Computed properties of Sr2AlInSn3 (Cm)

Sr2AlInSn3 was derived from Sr2In2Sn3 (C2/m) by making a 1 + 1 superlattice of In and Al (001) planes (on the ordered crystal's own axes).

How was it computed?
The geometry is from r2SCAN (VASP, 450 eV cutoff) under symmetry constraints. Values from PBEsol (VASP) and the machine-learned potential SevenNet-l3i5 follow a separate relaxation.

Computing times, on virtual CPUs of a shared Intel Xeon server
Method | k-points | One run
r2SCAN (VASP) | 9×9×5 | not given
r2SCAN (GPAW) | 9×9×5 | 7.6 min on 8 CPUs
PBEsol (VASP) | 9×9×5 | not given
rMS-RPBEl (VASP) | 9×9×5 | not given
SevenNet-l3i5 | n/a | under 1 s on 1 CPU
One run is the wall time to compute the 7-atom cell from scratch, at fixed geometry with those k-points, plus any analysis of its bands, orbitals and charges, which differs between methods.

The density of states is a broadened average over interpolated bands, and can be 20% or more from the value at the Fermi level itself. The k-mesh alone can make changes of about 3% in the density of states, so its trend here is hardly resolved.

Where are the atoms?
The crystal is monoclinic (Cm). Its primitive cell in POSCAR format:
Sr2AlInSn3
1.0
4.5377 0 0
-2.2689 6.0624 0.0048
0 2.3301 7.4778
Sr Al In Sn
2 1 1 3
Direct
0.6302 0.2604 0.2234
0.3625 0.7251 0.7949
0.6604 0.3207 0.7428
0.3384 0.6768 0.246
0.0314 0.0628 0.9687
0.88 0.76 0.4583
0.0971 0.1942 0.5659

What is known of its stability?
At 0 K, SevenNet-l3i5 finds no imaginary vibration in a supercell of 56 atoms.

What does the calculation predict?
Property | r2SCAN | PBEsol | SevenNet-l3i5
Formation energy (eV/atom) | −0.427 | −0.426 | −0.388
Volume per atom (Å³) | 29.38 | 28.12 | 30.75
Bulk modulus (GPa) | n/a | n/a | 25
Density of states within 0.4 eV of E_F (states/eV per atom) | 0.37 | 0.41 | n/a

It has no band gap in r2SCAN.